Relaxed structures: LaInHgTe3

In LaInHgTe3, every Te atom was replaced by S or Se. Each began in the structure of LaInHgTe3, and the atoms and the lattice relaxed within its symmetry.

LaInHgTe3 (Cmcm), relaxed in PBEsol (VASP):
{"group": "Cmcm", "cell": {"a": 4.475, "b": 14.852, "c": 11.61}, "sites": [["Hg", "4c", 0, 0.4713, 0.75], ["In", "4c", 0, 0.2393, 0.25], ["La", "4a", 0, 0, 0], ["Te", "4c", 0, 0.0941, 0.75], ["Te", "8f", 0, 0.3524, 0.5599]]}

LaInHgTe3 (Cmcm), relaxed in BEEF-vdW (VASP):
{"group": "Cmcm", "cell": {"a": 4.642, "b": 15.583, "c": 12.112}, "sites": [["Hg", "4c", 0, 0.4672, 0.75], ["In", "4c", 0, 0.2404, 0.25], ["La", "4a", 0, 0, 0], ["Te", "4c", 0, 0.0865, 0.75], ["Te", "8f", 0, 0.3591, 0.5574]]}

LaInHgTe3 (Cmcm), relaxed in WC (SIESTA):
{"group": "Cmcm", "cell": {"a": 4.506, "b": 14.828, "c": 11.673}, "sites": [["Hg", "4c", 0, 0.4703, 0.75], ["In", "4c", 0, 0.2384, 0.25], ["La", "4a", 0, 0, 0], ["Te", "4c", 0, 0.0941, 0.75], ["Te", "8f", 0, 0.3516, 0.5577]]}

LaInHgS3 (Cmcm), relaxed in BEEF-vdW (VASP):
{"group": "Cmcm", "cell": {"a": 4.39, "b": 15.347, "c": 11.035}, "sites": [["Hg", "4c", 0, 0.3786, 0.75], ["In", "4c", 0, 0.3195, 0.25], ["La", "4a", 0, 0, 0], ["S", "4c", 0, 0.054, 0.75], ["S", "8f", 0, 0.3746, 0.5331]]}

LaInHgSe3 (Cmcm), unstable to distortion according to a learned potential, relaxed in PBEsol (VASP):
{"group": "Cmcm", "cell": {"a": 4.314, "b": 13.909, "c": 11.193}, "sites": [["Hg", "4c", 0, 0.4649, 0.75], ["In", "4c", 0, 0.248, 0.25], ["La", "4a", 0, 0, 0], ["Se", "4c", 0, 0.086, 0.75], ["Se", "8f", 0, 0.3573, 0.5572]]}

LaInHgSe3 (Cmcm), unstable to distortion according to a learned potential, relaxed in r2SCAN (VASP):
{"group": "Cmcm", "cell": {"a": 4.394, "b": 14.234, "c": 11.468}, "sites": [["Hg", "4c", 0, 0.4583, 0.75], ["In", "4c", 0, 0.2552, 0.25], ["La", "4a", 0, 0, 0], ["Se", "4c", 0, 0.0792, 0.75], ["Se", "8f", 0, 0.3608, 0.5563]]}

LaInHgSe3 (Cmcm), unstable to distortion according to a learned potential, relaxed in WC (SIESTA):
{"group": "Cmcm", "cell": {"a": 4.338, "b": 13.899, "c": 11.288}, "sites": [["Hg", "4c", 0, 0.4627, 0.75], ["In", "4c", 0, 0.2459, 0.25], ["La", "4a", 0, 0, 0], ["Se", "4c", 0, 0.085, 0.75], ["Se", "8f", 0, 0.3561, 0.5548]]}
